Crystal record: Zr4Al (I4/mmm)

This crystal was built from Nb4Al (Fmmm) by replacing Nb by Zr.

Method
r2SCAN: meta-GGA DFT (VASP), gave the structure
PBEsol: plane-wave DFT (Quantum ESPRESSO), relaxed for itself
PET-OMat-S: machine-learned potential, relaxed for itself

Computing times, on virtual CPUs of a shared Intel Xeon server
Method | k-points | One run
r2SCAN (VASP) | 14×14×14 | not given
PBEsol (Quantum ESPRESSO) | 14×14×14 | 2.3 min on 16 CPUs
revTPSS (VASP) | 14×14×14 | not given
PET-OMat-S | n/a | under 1 s on 1 CPU
One run is the wall time to compute the 5-atom cell from scratch, at fixed geometry with those k-points, plus any analysis of its bands, orbitals and charges, which differs between methods.

The cell's proportions changed by 38% as it relaxed. The density of states is a broadened average over interpolated bands, and can be 20% or more from the value at the Fermi level itself.

Structure
data_Zr4Al
_symmetry_space_group_name_H-M 'I4/mmm'
_symmetry_Int_Tables_number 139
_cell_length_a 3.174
_cell_length_b 3.174
_cell_length_c 21.658
_cell_angle_alpha 90
_cell_angle_beta 90
_cell_angle_gamma 90
loop_
_atom_site_label
_atom_site_fract_x
_atom_site_fract_y
_atom_site_fract_z
Al1 0 0 0
Zr1 0 0 0.1977
Zr2 0 0 0.4089

Properties
Property | Method and value
Formation energy (eV/atom) | r2SCAN gives −0.158, PBEsol gives −0.158, PET-OMat-S gives −0.149
Volume per atom (Å³) | r2SCAN gives 21.81, PBEsol gives 20.97, PET-OMat-S gives 21.83
Bulk modulus (GPa) | PET-OMat-S gives 90
Density of states at E_F (states/eV per atom) | r2SCAN gives 1.09, PBEsol gives 1.10

It has no band gap in r2SCAN, and the states at the Fermi level are mainly Zr d.

Stability
At 0 K, PET-OMat-S finds no imaginary vibration in a supercell of 80 atoms.